Relaxed structures: CoSi2

In CoSi2, a fraction x of the Si atoms was replaced by Cu. Every composition used one cell of 12 atoms with 8 of these sites, and the atoms and the lattice relaxed.

CoCu2 (Fm-3m), spin-polarized, relaxed in PBE:
{"group": "Fm-3m", "cell": {"a": 5.531}, "sites": [["Co", "4a", 0, 0, 0], ["Cu", "8c", 0.25, 0.25, 0.25]]}
